Relaxed structures: Pb3HfZr2O9

In Pb3HfZr2O9, one Pb atom in 9 (site 3 of 3) was replaced by Sr, Sn or Bi. All runs used one cell of 45 atoms, in which the atoms and the lattice relaxed.

Pb3HfZr2O9 (P3m1), relaxed in r2SCAN:
{"group": "P3m1", "cell": {"a": 5.885, "c": 7.313}, "sites": [["Hf", "1b", "1/3", "2/3", 0.3499], ["O", "3d", 0.1758, 0.3515, 0.1511], ["O", "3d", 0.3163, 0.1581, 0.8169], ["O", "3d", 0.5077, 0.0153, 0.4825], ["Pb", "1a", 0, 0, 0.5704], ["Pb", "1b", "1/3", "2/3", 0.903], ["Pb", "1c", "2/3", "1/3", 0.2376], ["Zr", "1a", 0, 0, 0.0191], ["Zr", "1c", "2/3", "1/3", 0.6839]]}

Sr substituting for Pb (site 3 of 3) in Pb3HfZr2O9 (P3m1), 1 in 9, relaxed in r2SCAN:
{"group": "R3", "cell": {"a": 10.181, "c": 21.925}, "sites": [["Hf", "9b", 0.0006, 0.3353, 0.8834], ["O", "9b", 0.0002, 0.172, 0.9476], ["O", "9b", 0.0042, 0.1786, 0.616], ["O", "9b", 0.0067, 0.8459, 0.3947], ["O", "9b", 0.0105, 0.5122, 0.5053], ["O", "9b", 0.1579, 0.8244, 0.1722], ["O", "9b", 0.159, 0.489, 0.9495], ["O", "9b", 0.1609, 0.1558, 0.0616], ["O", "9b", 0.1619, 0.157, 0.7259], ["O", "9b", 0.1643, 0.8223, 0.5058], ["Pb", "3a", 0, 0, 0.1426], ["Pb", "3a", 0, 0, 0.476], ["Pb", "9b", 0.0042, 0.6689, 0.5878], ["Pb", "9b", 0.0054, 0.3375, 0.3658], ["Sr", "3a", 0, 0, 0.8201], ["Zr", "3a", 0, 0, 0.327], ["Zr", "3a", 0, 0, 0.6624], ["Zr", "3a", 0, 0, 0.9947], ["Zr", "9b", 0.0033, 0.6674, 0.4382]]}

Sr substituting for Pb (site 3 of 3) in Pb3HfZr2O9 (P3m1), 1 in 9, relaxed in PBEsol:
{"group": "R3", "cell": {"a": 10.132, "c": 21.84}, "sites": [["Hf", "9b", 0.0007, 0.3355, 0.8834], ["O", "9b", 0.0005, 0.1723, 0.9476], ["O", "9b", 0.0048, 0.1787, 0.6158], ["O", "9b", 0.0079, 0.8466, 0.3944], ["O", "9b", 0.0106, 0.5123, 0.505], ["O", "9b", 0.1576, 0.8241, 0.1718], ["O", "9b", 0.1594, 0.4888, 0.9493], ["O", "9b", 0.1615, 0.1561, 0.726], ["O", "9b", 0.1617, 0.1554, 0.0613], ["O", "9b", 0.1644, 0.8221, 0.5056], ["Pb", "3a", 0, 0, 0.1433], ["Pb", "3a", 0, 0, 0.4767], ["Pb", "9b", 0.0052, 0.6687, 0.5885], ["Pb", "9b", 0.0055, 0.3377, 0.3665], ["Sr", "3a", 0, 0, 0.8193], ["Zr", "3a", 0, 0, 0.3271], ["Zr", "3a", 0, 0, 0.6622], ["Zr", "3a", 0, 0, 0.9948], ["Zr", "9b", 0.0033, 0.6675, 0.4384]]}

Sr substituting for Pb (site 3 of 3) in Pb3HfZr2O9 (P3m1), 1 in 9, relaxed in HSE06:
{"group": "R3", "cell": {"a": 10.167, "c": 21.929}, "sites": [["Hf", "9b", 0.0005, 0.3352, 0.8837], ["O", "9b", 0.0001, 0.1719, 0.9482], ["O", "9b", 0.0035, 0.1779, 0.6163], ["O", "9b", 0.006, 0.8454, 0.3948], ["O", "9b", 0.0102, 0.5123, 0.5055], ["O", "9b", 0.1576, 0.8241, 0.1723], ["O", "9b", 0.1593, 0.4895, 0.9498], ["O", "9b", 0.1606, 0.1562, 0.0618], ["O", "9b", 0.1614, 0.1581, 0.726], ["O", "9b", 0.1642, 0.822, 0.5058], ["Pb", "3a", 0, 0, 0.142], ["Pb", "3a", 0, 0, 0.4752], ["Pb", "9b", 0.0035, 0.6686, 0.587], ["Pb", "9b", 0.0049, 0.3376, 0.3651], ["Sr", "3a", 0, 0, 0.8191], ["Zr", "3a", 0, 0, 0.3273], ["Zr", "3a", 0, 0, 0.6628], ["Zr", "3a", 0, 0, 0.9949], ["Zr", "9b", 0.0033, 0.6673, 0.4383]]}

Sn substituting for Pb (site 3 of 3) in Pb3HfZr2O9 (P3m1), 1 in 9, relaxed in r2SCAN:
{"group": "R3", "cell": {"a": 10.195, "c": 21.936}, "sites": [["Hf", "9b", 0.0019, 0.3349, 0.5498], ["O", "9b", 0.0004, 0.5067, 0.8391], ["O", "9b", 0.0006, 0.1778, 0.9503], ["O", "9b", 0.0007, 0.8459, 0.7305], ["O", "9b", 0.0017, 0.8422, 0.0603], ["O", "9b", 0.0019, 0.1766, 0.283], ["O", "9b", 0.007, 0.5121, 0.1727], ["O", "9b", 0.1589, 0.4899, 0.2834], ["O", "9b", 0.1605, 0.1573, 0.394], ["O", "9b", 0.1619, 0.8217, 0.8394], ["Pb", "3a", 0, 0, 0.1436], ["Pb", "3a", 0, 0, 0.4772], ["Pb", "9b", 0.001, 0.6693, 0.254], ["Pb", "9b", 0.0045, 0.3339, 0.0325], ["Sn", "3a", 0, 0, 0.8008], ["Zr", "3a", 0, 0, 0.3269], ["Zr", "3a", 0, 0, 0.6586], ["Zr", "3a", 0, 0, 0.9928], ["Zr", "9b", 0.0005, 0.6655, 0.7727]]}

Sn substituting for Pb (site 3 of 3) in Pb3HfZr2O9 (P3m1), 1 in 9, relaxed in PBEsol:
{"group": "R3", "cell": {"a": 10.145, "c": 21.849}, "sites": [["Hf", "9b", 0.002, 0.3348, 0.5499], ["O", "9b", 0.0004, 0.5068, 0.8387], ["O", "9b", 0.0007, 0.8455, 0.7301], ["O", "9b", 0.0008, 0.1776, 0.95], ["O", "9b", 0.0018, 0.8424, 0.0601], ["O", "9b", 0.0022, 0.1766, 0.2827], ["O", "9b", 0.0065, 0.5121, 0.1723], ["O", "9b", 0.159, 0.4899, 0.2832], ["O", "9b", 0.1607, 0.157, 0.3937], ["O", "9b", 0.1615, 0.8219, 0.839], ["Pb", "3a", 0, 0, 0.1443], ["Pb", "3a", 0, 0, 0.4779], ["Pb", "9b", 0.0013, 0.6697, 0.2547], ["Pb", "9b", 0.0045, 0.3338, 0.0332], ["Sn", "3a", 0, 0, 0.8022], ["Zr", "3a", 0, 0, 0.3271], ["Zr", "3a", 0, 0, 0.6591], ["Zr", "3a", 0, 0, 0.9931], ["Zr", "9b", 0.0005, 0.6656, 0.7727]]}

Sn substituting for Pb (site 3 of 3) in Pb3HfZr2O9 (P3m1), 1 in 9, relaxed in HSE06:
{"group": "R3", "cell": {"a": 10.179, "c": 21.944}, "sites": [["Hf", "9b", 0.0018, 0.3348, 0.55], ["O", "9b", 0.0003, 0.507, 0.8391], ["O", "9b", 0.0005, 0.8456, 0.7305], ["O", "9b", 0.0006, 0.1772, 0.9505], ["O", "9b", 0.0014, 0.8419, 0.0606], ["O", "9b", 0.0014, 0.176, 0.2833], ["O", "9b", 0.0063, 0.512, 0.1727], ["O", "9b", 0.159, 0.4905, 0.2836], ["O", "9b", 0.1602, 0.1578, 0.3942], ["O", "9b", 0.1613, 0.8217, 0.8394], ["Pb", "3a", 0, 0, 0.1428], ["Pb", "3a", 0, 0, 0.4764], ["Pb", "9b", 0.0006, 0.6687, 0.2532], ["Pb", "9b", 0.0041, 0.3339, 0.0318], ["Sn", "3a", 0, 0, 0.8006], ["Zr", "3a", 0, 0, 0.3273], ["Zr", "3a", 0, 0, 0.659], ["Zr", "3a", 0, 0, 0.9933], ["Zr", "9b", 0.0004, 0.6656, 0.7728]]}

Bi substituting for Pb (site 3 of 3) in Pb3HfZr2O9 (P3m1), 1 in 9, relaxed in r2SCAN:
{"group": "R3", "cell": {"a": 10.212, "c": 21.88}, "sites": [["Bi", "3a", 0, 0, 0.8036], ["Hf", "9b", 0.0004, 0.3336, 0.5498], ["O", "9b", 0.0001, 0.5075, 0.8387], ["O", "9b", 0.0003, 0.1757, 0.6163], ["O", "9b", 0.0007, 0.8412, 0.0603], ["O", "9b", 0.0009, 0.1757, 0.9491], ["O", "9b", 0.0009, 0.5076, 0.5054], ["O", "9b", 0.1534, 0.153, 0.7309], ["O", "9b", 0.1582, 0.4904, 0.9492], ["O", "9b", 0.159, 0.1587, 0.3937], ["O", "9b", 0.1596, 0.8252, 0.5056], ["Pb", "3a", 0, 0, 0.1445], ["Pb", "3a", 0, 0, 0.4774], ["Pb", "9b", 0.0017, 0.6643, 0.5886], ["Pb", "9b", 0.0042, 0.3336, 0.0335], ["Zr", "3a", 0, 0, 0.3263], ["Zr", "3a", 0, 0, 0.6573], ["Zr", "3a", 0, 0, 0.9934], ["Zr", "9b", 0.0032, 0.6697, 0.1061]]}

Bi substituting for Pb (site 3 of 3) in Pb3HfZr2O9 (P3m1), 1 in 9, relaxed in PBEsol:
{"group": "R3", "cell": {"a": 10.162, "c": 21.779}, "sites": [["Bi", "3a", 0, 0, 0.8048], ["Hf", "9b", 0.0001, 0.3337, 0.2166], ["O", "9b", 0, 0.5081, 0.8384], ["O", "9b", 0.0007, 0.1761, 0.6163], ["O", "9b", 0.0009, 0.8416, 0.3933], ["O", "9b", 0.0011, 0.1757, 0.9488], ["O", "9b", 0.0024, 0.5081, 0.5048], ["O", "9b", 0.1536, 0.1528, 0.7306], ["O", "9b", 0.1589, 0.4901, 0.9488], ["O", "9b", 0.1593, 0.1591, 0.06], ["O", "9b", 0.1601, 0.8245, 0.5053], ["Pb", "3a", 0, 0, 0.1452], ["Pb", "3a", 0, 0, 0.4781], ["Pb", "9b", 0.0025, 0.6637, 0.5895], ["Pb", "9b", 0.0039, 0.3336, 0.0344], ["Zr", "3a", 0, 0, 0.3264], ["Zr", "3a", 0, 0, 0.6577], ["Zr", "3a", 0, 0, 0.9935], ["Zr", "9b", 0.0029, 0.6693, 0.1061]]}
